Relaxed structures: K2CaZnF6

In K2CaZnF6, every K atom was replaced by Na or Rb. Each began in the structure of K2CaZnF6, and the atoms and the lattice relaxed within its symmetry.

Rb2CaZnF6 (P4/mmm), held on the lattice of K2CaZnF6, relaxed in PBEsol (VASP):
{"group": "P4/mmm", "cell": {"a": 4.285, "c": 8.356}, "sites": [["Ca", "1c", 0.5, 0.5, 0], ["F", "2e", 0, 0.5, 0.5], ["F", "2f", 0, 0.5, 0], ["F", "2h", 0.5, 0.5, 0.2675], ["Rb", "2g", 0, 0, 0.2646], ["Zn", "1d", 0.5, 0.5, 0.5]]}
